Relaxed structures: TaPt2Se3Te3

Films of TaPt2Se3Te3 with (010) faces were cut to different thicknesses. Each has the bulk's composition, and bare surfaces. Indices refer to the conventional cell of the ordered crystal (Cm). The in-plane lattice was held at the bulk's, and all atoms relaxed.

TaPt2Se3Te3 (Cm), relaxed in r2SCAN:
{"group": "Cm", "cell": {"a": 19.155, "b": 3.781, "c": 6.6, "beta": 90.37}, "sites": [["Pt", "2a", 0.0021, 0, 0.0168], ["Pt", "2a", 0.1783, 0.5, 0.9946], ["Se", "2a", 0.1134, 0, 0.8073], ["Se", "2a", 0.2215, 0, 0.2333], ["Se", "2a", 0.4445, 0, 0.8166], ["Ta", "2a", 0.3144, 0, 0.9794], ["Te", "2a", 0.0645, 0.5, 0.2306], ["Te", "2a", 0.2767, 0.5, 0.6912], ["Te", "2a", 0.3846, 0.5, 0.2302]]}

TaPt2Se3Te3 (Cm), relaxed in PBEsol:
{"group": "Cm", "cell": {"a": 18.877, "b": 3.747, "c": 6.198, "beta": 90.97}, "sites": [["Pt", "2a", 0.0023, 0, 0.0187], ["Pt", "2a", 0.1817, 0.5, 0.9951], ["Se", "2a", 0.1143, 0, 0.799], ["Se", "2a", 0.2206, 0, 0.2527], ["Se", "2a", 0.4424, 0, 0.8073], ["Ta", "2a", 0.3117, 0, 0.9739], ["Te", "2a", 0.066, 0.5, 0.249], ["Te", "2a", 0.2775, 0.5, 0.6631], ["Te", "2a", 0.3836, 0.5, 0.2411]]}

The (010) surface of TaPt2Se3Te3 (Cm), 3.8 Å film, relaxed in r2SCAN:
18
Lattice="6.6036 0.0643 0 -0.3388 19.1503 0 0 0 14.9247" pbc="T T F"
Se 0.591 14.731 5.203
Te 5.339 4.794 6.245
Se 4.667 17.641 6.356
Te 1.368 11.246 6.536
Pt 6.131 13.103 6.638
Te 1.907 7.711 6.742
Se 4.899 11.097 6.947
Ta -0.266 15.98 7.036
Pt -0.086 9.282 7.324
Pt -0.256 18.857 7.601
Ta -0.096 6.405 7.888
Se 5.069 1.522 7.978
Te 1.738 17.286 8.183
Pt 6.3 3.528 8.287
Te 1.538 1.67 8.388
Se 4.837 8.066 8.568
Te 5.169 14.369 8.68
Se 0.76 5.156 9.722

The (010) surface of TaPt2Se3Te3 (Cm), 3.8 Å film, relaxed in PBEsol:
18
Lattice="6.1973 0.0312 0 -0.4113 18.8722 0 0 0 14.9247" pbc="T T F"
Se 0.612 14.521 5.216
Te 4.85 4.716 6.307
Te 1.302 11.034 6.334
Se 4.184 17.398 6.326
Pt 5.683 12.897 6.612
Se 4.442 10.875 6.746
Te 1.921 7.607 6.794
Ta -0.329 15.753 7.01
Pt -0.139 9.12 7.275
Pt -0.345 18.556 7.649
Ta -0.123 6.317 7.915
Te 1.716 17.043 8.131
Se 4.647 1.439 8.179
Pt 5.889 3.461 8.313
Te 1.508 1.598 8.591
Se 4.39 7.961 8.599
Te 4.645 14.152 8.618
Se 0.818 5.085 9.709

The (010) surface of TaPt2Se3Te3 (Cm), 5.8 Å film, relaxed in r2SCAN:
27
Lattice="6.6036 0.0643 0 -0.3388 19.1503 0 0 0 16.8493" pbc="T T F"
Se 5.184 18.057 6.192
Te 4.759 5.247 6.322
Se 0.812 14.058 6.253
Te 1.058 1.09 6.357
Se 5.289 11.705 6.63
Pt 6.443 3.314 6.939
Te 1.566 7.55 7.018
Pt -0.041 9.64 6.959
Ta 6.289 16.073 7.083
Se 5.113 1.893 8.425
Se 1.604 4.173 8.425
Ta 6.267 5.869 8.425
Se 5.142 8.36 8.425
Te 1.53 11.128 8.425
Pt 6.356 13.124 8.425
Te 4.234 14.832 8.425
Te 1.732 17.272 8.425
Pt 6.218 19.016 8.425
Te 1.566 7.55 9.831
Ta 6.289 16.073 9.766
Pt 6.443 3.314 9.91
Pt -0.041 9.64 9.89
Se 5.289 11.705 10.22
Te 1.058 1.09 10.493
Te 4.759 5.247 10.528
Se 0.812 14.058 10.596
Se 5.184 18.057 10.658

The (010) surface of TaPt2Se3Te3 (Cm), 5.8 Å film, relaxed in PBEsol:
27
Lattice="6.1973 0.0312 0 -0.4113 18.8722 0 0 0 16.8493" pbc="T T F"
Se 0.75 13.842 6.224
Se 4.694 17.77 6.197
Te 1.038 1.061 6.387
Te 4.251 5.106 6.391
Se 4.885 11.551 6.657
Pt 5.994 3.238 6.968
Te 1.501 7.434 7.011
Pt -0.039 9.532 6.995
Ta 5.831 15.817 7.09
Se 4.636 1.79 8.425
Se 1.628 4.076 8.425
Ta 5.851 5.722 8.425
Se 4.722 8.185 8.425
Te 1.611 11.014 8.425
Pt -0.22 12.925 8.425
Te 3.791 14.557 8.425
Te 1.68 17.044 8.425
Pt 5.693 18.663 8.425
Te 1.501 7.434 9.838
Ta 5.831 15.817 9.759
Pt 5.994 3.238 9.882
Pt -0.039 9.532 9.855
Se 4.885 11.551 10.193
Te 1.038 1.061 10.462
Te 4.251 5.106 10.459
Se 0.75 13.842 10.625
Se 4.694 17.77 10.652

The (010) surface of TaPt2Se3Te3 (Cm), 7.7 Å film, relaxed in r2SCAN:
36
Lattice="6.6036 0.0643 0 -0.3388 19.1503 0 0 0 18.774" pbc="T T F"
Te 1.385 7.628 5.812
Te 4.667 5.218 6.09
Se 5.332 17.771 6.312
Se 0.832 14.083 6.55
Pt 6.418 9.519 6.832
Se 5.191 11.54 6.827
Te 1.524 1.461 6.973
Pt 6.376 3.46 7.014
Ta -0.276 15.935 7.549
Ta 6.485 6.439 7.598
Se 5.123 1.912 8.39
Se 1.411 4.53 8.371
Pt -0.317 18.969 8.42
Se 5.064 8.423 8.469
Pt 6.304 12.916 8.625
Te 1.315 10.797 8.664
Te 4.409 14.846 8.92
Te 1.575 17.123 9.017
Te 1.744 7.548 9.757
Te 4.578 5.271 9.854
Te 1.484 1.222 10.11
Pt 6.473 3.341 10.149
Se 4.895 17.998 10.305
Pt -0.147 9.394 10.354
Se 4.954 11.487 10.384
Se 1.242 14.105 10.403
Ta -0.107 6.36 11.225
Ta 6.316 16.014 11.176
Te 1.354 11.037 11.801
Pt 6.207 13.035 11.76
Se 5.36 1.965 11.947
Pt 6.248 19.094 11.942
Se 1.002 4.508 12.224
Se 5.501 8.196 12.462
Te 4.498 14.793 12.684
Te 1.216 17.204 12.962

The (010) surface of TaPt2Se3Te3 (Cm), 7.7 Å film, relaxed in PBEsol:
36
Lattice="6.1973 0.0312 0 -0.4113 18.8722 0 0 0 18.774" pbc="T T F"
Te 1.466 7.393 5.862
Te 4.14 5.187 6.068
Se 4.783 17.514 6.395
Se 0.83 13.91 6.547
Se 4.96 11.342 6.717
Te 1.327 1.433 6.815
Pt -0.069 9.249 6.822
Pt 5.819 3.418 6.943
Ta 5.995 6.328 7.603
Ta 5.851 15.743 7.573
Se 1.318 4.382 8.326
Se 4.602 8.329 8.406
Se 4.728 1.893 8.525
Pt 5.781 18.734 8.461
Te 1.336 10.618 8.63
Pt -0.264 12.693 8.579
Te 4.004 14.586 9.006
Te 1.457 16.846 9.103
Te 1.663 7.41 9.671
Te 4.21 5.15 9.768
Te 1.542 1.182 10.144
Pt -0.058 3.257 10.195
Se 4.522 11.329 10.249
Pt 5.987 9.298 10.313
Se 1.112 13.818 10.448
Se 4.396 17.765 10.368
Ta 6.057 6.306 11.201
Ta 5.789 15.764 11.171
Pt 5.614 12.855 11.832
Te 1.121 10.869 11.959
Pt -0.275 18.685 11.952
Se 5.165 1.905 12.057
Se 1.036 4.474 12.227
Se 4.989 8.078 12.379
Te 3.935 14.623 12.706
Te 1.261 16.829 12.912
